Relaxed structures: TiHfCN

Biaxial strain was applied to TiHfCN in the (100) plane. Positive strain is tensile. Indices refer to the conventional cell of the ordered crystal (P4/mmm). The atoms and the rest of the lattice relaxed, so that the only stress is the imposed one.

TiHfCN (P4/mmm), relaxed in r2SCAN (VASP):
{"group": "P4/mmm", "cell": {"a": 3.174, "c": 4.393}, "sites": [["C", "1c", 0.5, 0.5, 0], ["Hf", "1a", 0, 0, 0], ["N", "1b", 0, 0, 0.5], ["Ti", "1d", 0.5, 0.5, 0.5]]}

TiHfCN (P4/mmm), -0.8% biaxial strain in the (100) plane, relaxed in r2SCAN (VASP):
{"group": "Pmmm", "cell": {"a": 3.148, "b": 3.187, "c": 4.358}, "sites": [["C", "1f", 0.5, 0.5, 0], ["Hf", "1a", 0, 0, 0], ["N", "1c", 0, 0, 0.5], ["Ti", "1h", 0.5, 0.5, 0.5]]}

TiHfCN (P4/mmm), -0.8% biaxial strain in the (100) plane, relaxed in PBEsol (VASP):
{"group": "Pmmm", "cell": {"a": 3.127, "b": 3.166, "c": 4.334}, "sites": [["C", "1f", 0.5, 0.5, 0], ["Hf", "1a", 0, 0, 0], ["N", "1c", 0, 0, 0.5], ["Ti", "1h", 0.5, 0.5, 0.5]]}

TiHfCN (P4/mmm), -0.8% biaxial strain in the (100) plane, relaxed in PBE (SIESTA):
{"group": "Pmmm", "cell": {"a": 3.163, "b": 3.202, "c": 4.382}, "sites": [["C", "1f", 0.5, 0.5, 0], ["Hf", "1a", 0, 0, 0], ["N", "1c", 0, 0, 0.5], ["Ti", "1h", 0.5, 0.5, 0.5]]}

TiHfCN (P4/mmm), -1.6% biaxial strain in the (100) plane, relaxed in r2SCAN (VASP):
{"group": "Pmmm", "cell": {"a": 3.123, "b": 3.202, "c": 4.323}, "sites": [["C", "1f", 0.5, 0.5, 0], ["Hf", "1a", 0, 0, 0], ["N", "1c", 0, 0, 0.5], ["Ti", "1h", 0.5, 0.5, 0.5]]}

TiHfCN (P4/mmm), -1.6% biaxial strain in the (100) plane, relaxed in PBEsol (VASP):
{"group": "Pmmm", "cell": {"a": 3.101, "b": 3.181, "c": 4.299}, "sites": [["C", "1f", 0.5, 0.5, 0], ["Hf", "1a", 0, 0, 0], ["N", "1c", 0, 0, 0.5], ["Ti", "1h", 0.5, 0.5, 0.5]]}

TiHfCN (P4/mmm), -1.6% biaxial strain in the (100) plane, relaxed in PBE (SIESTA):
{"group": "Pmmm", "cell": {"a": 3.137, "b": 3.217, "c": 4.346}, "sites": [["C", "1f", 0.5, 0.5, 0], ["Hf", "1a", 0, 0, 0], ["N", "1c", 0, 0, 0.5], ["Ti", "1h", 0.5, 0.5, 0.5]]}

TiHfCN (P4/mmm), -2.4% biaxial strain in the (100) plane, relaxed in r2SCAN (VASP):
{"group": "Pmmm", "cell": {"a": 3.098, "b": 3.217, "c": 4.288}, "sites": [["C", "1f", 0.5, 0.5, 0], ["Hf", "1a", 0, 0, 0], ["N", "1c", 0, 0, 0.5], ["Ti", "1h", 0.5, 0.5, 0.5]]}

TiHfCN (P4/mmm), -2.4% biaxial strain in the (100) plane, relaxed in PBEsol (VASP):
{"group": "Pmmm", "cell": {"a": 3.076, "b": 3.196, "c": 4.264}, "sites": [["C", "1f", 0.5, 0.5, 0], ["Hf", "1a", 0, 0, 0], ["N", "1c", 0, 0, 0.5], ["Ti", "1h", 0.5, 0.5, 0.5]]}

TiHfCN (P4/mmm), -2.4% biaxial strain in the (100) plane, relaxed in PBE (SIESTA):
{"group": "Pmmm", "cell": {"a": 3.112, "b": 3.232, "c": 4.311}, "sites": [["C", "1f", 0.5, 0.5, 0], ["Hf", "1a", 0, 0, 0], ["N", "1c", 0, 0, 0.5], ["Ti", "1h", 0.5, 0.5, 0.5]]}

TiHfCN (P4/mmm), -2.4% biaxial strain in the (100) plane, other dimensions held, relaxed in r2SCAN (VASP):
{"group": "Pmmm", "cell": {"a": 3.098, "b": 3.174, "c": 4.288}, "sites": [["C", "1f", 0.5, 0.5, 0], ["Hf", "1a", 0, 0, 0], ["N", "1c", 0, 0, 0.5], ["Ti", "1h", 0.5, 0.5, 0.5]]}

TiHfCN (P4/mmm), -2.4% biaxial strain in the (100) plane, other dimensions held, relaxed in PBEsol (VASP):
{"group": "Pmmm", "cell": {"a": 3.076, "b": 3.152, "c": 4.264}, "sites": [["C", "1f", 0.5, 0.5, 0], ["Hf", "1a", 0, 0, 0], ["N", "1c", 0, 0, 0.5], ["Ti", "1h", 0.5, 0.5, 0.5]]}

TiHfCN (P4/mmm), -2.4% biaxial strain in the (100) plane, other dimensions held, relaxed in PBE (SIESTA):
{"group": "Pmmm", "cell": {"a": 3.112, "b": 3.188, "c": 4.311}, "sites": [["C", "1f", 0.5, 0.5, 0], ["Hf", "1a", 0, 0, 0], ["N", "1c", 0, 0, 0.5], ["Ti", "1h", 0.5, 0.5, 0.5]]}
